Relaxed structures: RbSr2BiO5

Films of RbSr2BiO5 with (100) faces were cut to different thicknesses. Each has the bulk's composition, and bare surfaces. Indices refer to the conventional cell of the ordered crystal (Immm). The in-plane lattice was held at the bulk's, and all atoms relaxed.

RbSr2BiO5 (Immm), relaxed in PBEsol:
{"group": "Immm", "cell": {"a": 4.231, "b": 6.281, "c": 11.544}, "sites": [["Bi", "2c", 0, 0, 0.5], ["O", "2d", 0, 0.5, 0], ["O", "8l", 0, 0.2215, 0.3631], ["Rb", "2a", 0, 0, 0], ["Sr", "4j", 0, 0.5, 0.2218]]}

RbSr2BiO5 (Immm), relaxed in r2SCAN+D3(BJ):
{"group": "Immm", "cell": {"a": 4.215, "b": 6.289, "c": 11.567}, "sites": [["Bi", "2c", 0, 0, 0.5], ["O", "2d", 0, 0.5, 0], ["O", "8l", 0, 0.221, 0.3642], ["Rb", "2a", 0, 0, 0], ["Sr", "4j", 0, 0.5, 0.2221]]}

The (100) surface of RbSr2BiO5 (Immm), 4.2 Å film, relaxed in HSE06:
18
Lattice="11.5443 0 0 0 6.3205 0 0 0 15.1153" pbc="T T F"
O 5.772 0 6.03
Rb 5.772 3.16 6.438
Sr 3.019 0 6.505
Sr 8.526 0 6.505
O 1.508 1.762 6.89
O 10.036 1.762 6.89
O 1.508 4.558 6.89
O 10.036 4.558 6.89
Bi 0 3.16 7.055
Bi 5.772 0 8.06
O 4.264 1.398 8.225
O 7.28 1.398 8.225
O 4.264 4.922 8.225
O 7.28 4.922 8.225
Sr 2.753 3.16 8.61
Sr 8.791 3.16 8.61
Rb 0 0 8.677
O 0 3.16 9.085

The (100) surface of RbSr2BiO5 (Immm), 4.2 Å film, relaxed in PBEsol:
18
Lattice="11.5445 0 0 0 6.2807 0 0 0 15.1153" pbc="T T F"
O 5.772 0 6.059
Sr 3.066 0 6.501
Sr 8.478 0 6.501
Rb 5.772 3.14 6.513
O 1.534 1.731 6.874
O 10.01 1.731 6.874
O 1.534 4.55 6.874
O 10.01 4.55 6.874
Bi 0 3.14 7.004
Bi 5.772 0 8.111
O 4.238 1.41 8.242
O 7.307 1.41 8.242
O 4.238 4.871 8.242
O 7.307 4.871 8.242
Rb 0 0 8.602
Sr 2.706 3.14 8.615
Sr 8.839 3.14 8.615
O 0 3.14 9.057

The (100) surface of RbSr2BiO5 (Immm), 4.2 Å film, relaxed in r2SCAN:
18
Lattice="11.5944 0 0 0 6.3225 0 0 0 15.1153" pbc="T T F"
O 5.797 0 6.057
Sr 3.065 0 6.492
Sr 8.53 0 6.492
Rb 5.797 3.161 6.481
O 1.527 1.752 6.875
O 10.067 1.752 6.875
O 1.527 4.571 6.875
O 10.067 4.571 6.875
Bi 0 3.161 7.012
Bi 5.797 0 8.104
O 4.27 1.41 8.24
O 7.324 1.41 8.24
O 4.27 4.913 8.24
O 7.324 4.913 8.24
Rb 0 0 8.635
Sr 2.733 3.161 8.623
Sr 8.862 3.161 8.623
O 0 3.161 9.059

The (100) surface of RbSr2BiO5 (Immm), 4.2 Å film, relaxed in r2SCAN+D3(BJ):
18
Lattice="11.5676 0 0 0 6.2892 0 0 0 15.1153" pbc="T T F"
O 5.784 0 6.067
Sr 3.069 0 6.484
Sr 8.499 0 6.484
Rb 5.784 3.145 6.486
O 1.526 1.738 6.866
O 10.042 1.738 6.866
O 1.526 4.551 6.866
O 10.042 4.551 6.866
Bi 0 3.145 6.998
Bi 5.784 0 8.117
O 4.258 1.406 8.249
O 7.31 1.406 8.249
O 4.258 4.883 8.249
O 7.31 4.883 8.249
Rb 0 0 8.63
Sr 2.715 3.145 8.631
Sr 8.853 3.145 8.631
O 0 3.145 9.048

The (100) surface of RbSr2BiO5 (Immm), 6.3 Å film, relaxed in HSE06:
27
Lattice="11.5443 0 0 0 6.3205 0 0 0 17.2305" pbc="T T F"
O 5.772 0 6.524
Sr 3.119 0 6.626
Sr 8.425 0 6.626
O 1.525 1.767 6.588
O 10.019 1.767 6.588
Bi 0 3.16 6.555
O 1.525 4.554 6.588
O 10.019 4.554 6.588
Rb 5.772 3.16 6.764
Rb 0 0 8.615
Bi 5.772 0 8.615
O 4.163 1.4 8.615
O 7.381 1.4 8.615
O 0 3.16 8.615
Sr 2.518 3.16 8.615
Sr 9.026 3.16 8.615
O 4.163 4.921 8.615
O 7.381 4.921 8.615
Rb 5.772 3.16 10.466
Sr 3.119 0 10.604
Sr 8.425 0 10.604
O 1.525 1.767 10.642
O 10.019 1.767 10.642
O 1.525 4.554 10.642
O 10.019 4.554 10.642
O 5.772 0 10.706
Bi 0 3.16 10.675

The (100) surface of RbSr2BiO5 (Immm), 6.3 Å film, relaxed in PBEsol:
27
Lattice="11.5445 0 0 0 6.2807 0 0 0 17.2305" pbc="T T F"
O 5.772 0 6.503
Bi 0 3.14 6.54
Sr 3.135 0 6.638
Sr 8.41 0 6.638
O 1.548 1.735 6.605
O 9.997 1.735 6.605
O 1.548 4.545 6.605
O 9.997 4.545 6.605
Rb 5.772 3.14 6.798
Rb 0 0 8.615
Bi 5.772 0 8.615
O 4.147 1.408 8.615
O 7.398 1.408 8.615
O 0 3.14 8.615
Sr 2.498 3.14 8.615
Sr 9.047 3.14 8.615
O 4.147 4.873 8.615
O 7.398 4.873 8.615
Rb 5.772 3.14 10.432
Sr 3.135 0 10.592
Sr 8.41 0 10.592
O 1.548 1.735 10.625
O 9.997 1.735 10.625
O 1.548 4.545 10.625
O 9.997 4.545 10.625
O 5.772 0 10.727
Bi 0 3.14 10.69

The (100) surface of RbSr2BiO5 (Immm), 6.3 Å film, relaxed in r2SCAN:
27
Lattice="11.5944 0 0 0 6.3225 0 0 0 17.2305" pbc="T T F"
O 5.797 0 6.506
Bi 0 3.161 6.544
Sr 3.145 0 6.623
Sr 8.45 0 6.623
O 1.541 1.756 6.599
O 10.053 1.756 6.599
O 1.541 4.566 6.599
O 10.053 4.566 6.599
Rb 5.797 3.161 6.777
Rb 0 0 8.615
Bi 5.797 0 8.615
O 4.177 1.409 8.615
O 7.417 1.409 8.615
O 0 3.161 8.615
Sr 2.521 3.161 8.615
Sr 9.074 3.161 8.615
O 4.177 4.914 8.615
O 7.417 4.914 8.615
Rb 5.797 3.161 10.454
Sr 3.145 0 10.607
Sr 8.45 0 10.607
O 1.541 1.756 10.632
O 10.053 1.756 10.632
O 1.541 4.566 10.632
O 10.053 4.566 10.632
O 5.797 0 10.724
Bi 0 3.161 10.687

The (100) surface of RbSr2BiO5 (Immm), 6.3 Å film, relaxed in r2SCAN+D3(BJ):
27
Lattice="11.5676 0 0 0 6.2892 0 0 0 17.2305" pbc="T T F"
O 5.784 0 6.505
Bi 0 3.145 6.543
Sr 3.144 0 6.619
Sr 8.423 0 6.619
O 1.539 1.743 6.598
O 10.028 1.743 6.598
O 1.539 4.547 6.598
O 10.028 4.547 6.598
Rb 5.784 3.145 6.775
Rb 0 0 8.615
Bi 5.784 0 8.615
O 4.169 1.406 8.615
O 7.398 1.406 8.615
O 0 3.145 8.615
Sr 2.513 3.145 8.615
Sr 9.055 3.145 8.615
O 4.169 4.883 8.615
O 7.398 4.883 8.615
Rb 5.784 3.145 10.455
Sr 3.144 0 10.612
Sr 8.423 0 10.612
O 1.539 1.743 10.633
O 10.028 1.743 10.633
O 1.539 4.547 10.633
O 10.028 4.547 10.633
O 5.784 0 10.726
Bi 0 3.145 10.688

The (100) surface of RbSr2BiO5 (Immm), 8.5 Å film, relaxed in HSE06:
36
Lattice="11.5443 0 0 0 6.3205 0 0 0 19.3458" pbc="T T F"
O 5.772 0 6.342
Sr 3.095 0 6.592
Sr 8.449 0 6.592
O 1.511 1.765 6.712
O 10.034 1.765 6.712
Bi 0 3.16 6.716
Rb 5.772 3.16 6.73
O 1.511 4.555 6.712
O 10.034 4.555 6.712
Bi 5.772 0 8.416
O 4.189 1.388 8.502
O 7.356 1.388 8.502
O 4.189 4.932 8.502
O 7.356 4.932 8.502
Rb 0 0 8.642
Sr 2.546 3.16 8.689
Sr 8.998 3.16 8.689
O 0 3.16 8.794
O 5.772 0 10.552
Sr 3.226 0 10.656
Sr 8.318 0 10.656
Rb 5.772 3.16 10.703
O 1.583 1.772 10.843
O 9.961 1.772 10.843
O 1.583 4.548 10.843
O 9.961 4.548 10.843
Bi 0 3.16 10.93
Rb 0 0 12.616
Bi 5.772 0 12.629
O 4.262 1.395 12.634
O 7.283 1.395 12.634
O 4.262 4.925 12.634
O 7.283 4.925 12.634
Sr 2.677 3.16 12.753
Sr 8.868 3.16 12.753
O 0 3.16 13.003

The (100) surface of RbSr2BiO5 (Immm), 8.5 Å film, relaxed in PBEsol:
36
Lattice="11.5445 0 0 0 6.2807 0 0 0 19.3458" pbc="T T F"
O 5.772 0 6.325
Sr 3.115 0 6.605
Sr 8.429 0 6.605
O 1.531 1.734 6.728
O 10.014 1.734 6.728
Bi 0 3.14 6.694
O 1.531 4.547 6.728
O 10.014 4.547 6.728
Rb 5.772 3.14 6.779
Bi 5.772 0 8.418
O 4.167 1.397 8.504
O 7.377 1.397 8.504
O 4.167 4.884 8.504
O 7.377 4.884 8.504
Rb 0 0 8.633
Sr 2.53 3.14 8.696
Sr 9.015 3.14 8.696
O 0 3.14 8.79
Sr 3.242 0 10.65
O 5.772 0 10.556
Sr 8.302 0 10.65
Rb 5.772 3.14 10.713
O 1.605 1.743 10.842
O 9.939 1.743 10.842
O 1.605 4.537 10.842
O 9.939 4.537 10.842
Bi 0 3.14 10.928
Rb 0 0 12.567
O 4.241 1.406 12.618
O 7.303 1.406 12.618
O 4.241 4.874 12.618
O 7.303 4.874 12.618
Bi 5.772 0 12.652
Sr 2.657 3.14 12.741
Sr 8.887 3.14 12.741
O 0 3.14 13.021

The (100) surface of RbSr2BiO5 (Immm), 8.5 Å film, relaxed in r2SCAN:
36
Lattice="11.5944 0 0 0 6.3225 0 0 0 19.3458" pbc="T T F"
O 5.797 0 6.329
Sr 3.121 0 6.587
Sr 8.473 0 6.587
O 1.526 1.755 6.719
O 10.069 1.755 6.719
Bi 0 3.161 6.697
Rb 5.797 3.161 6.746
O 1.526 4.568 6.719
O 10.069 4.568 6.719
Bi 5.797 0 8.419
O 4.2 1.398 8.504
O 7.395 1.398 8.504
O 4.2 4.924 8.504
O 7.395 4.924 8.504
Rb 0 0 8.651
Sr 2.549 3.161 8.695
Sr 9.045 3.161 8.695
O 0 3.161 8.787
O 5.797 0 10.559
Sr 3.248 0 10.651
Sr 8.347 0 10.651
Rb 5.797 3.161 10.695
O 1.598 1.763 10.842
O 9.997 1.763 10.842
O 1.598 4.559 10.842
O 9.997 4.559 10.842
Bi 0 3.161 10.927
Rb 0 0 12.6
Bi 5.797 0 12.649
O 4.271 1.407 12.627
O 7.323 1.407 12.627
O 4.271 4.916 12.627
O 7.323 4.916 12.627
Sr 2.676 3.161 12.758
Sr 8.918 3.161 12.758
O 0 3.161 13.017

The (100) surface of RbSr2BiO5 (Immm), 8.5 Å film, relaxed in r2SCAN+D3(BJ):
36
Lattice="11.5676 0 0 0 6.2892 0 0 0 19.3458" pbc="T T F"
O 5.784 0 6.332
Sr 3.12 0 6.586
Sr 8.448 0 6.586
O 1.524 1.741 6.721
O 10.044 1.741 6.721
Bi 0 3.145 6.697
Rb 5.784 3.145 6.748
O 1.524 4.548 6.721
O 10.044 4.548 6.721
Bi 5.784 0 8.423
O 4.191 1.396 8.508
O 7.377 1.396 8.508
O 4.191 4.894 8.508
O 7.377 4.894 8.508
Rb 0 0 8.659
Sr 2.541 3.145 8.698
Sr 9.026 3.145 8.698
O 0 3.145 8.786
Sr 3.242 0 10.647
O 5.784 0 10.56
Sr 8.325 0 10.647
Rb 5.784 3.145 10.687
O 1.593 1.749 10.838
O 9.974 1.749 10.838
O 1.593 4.54 10.838
O 9.974 4.54 10.838
Bi 0 3.145 10.923
Rb 0 0 12.598
Bi 5.784 0 12.649
O 4.26 1.403 12.625
O 7.308 1.403 12.625
O 4.26 4.886 12.625
O 7.308 4.886 12.625
Sr 2.664 3.145 12.76
Sr 8.904 3.145 12.76
O 0 3.145 13.014
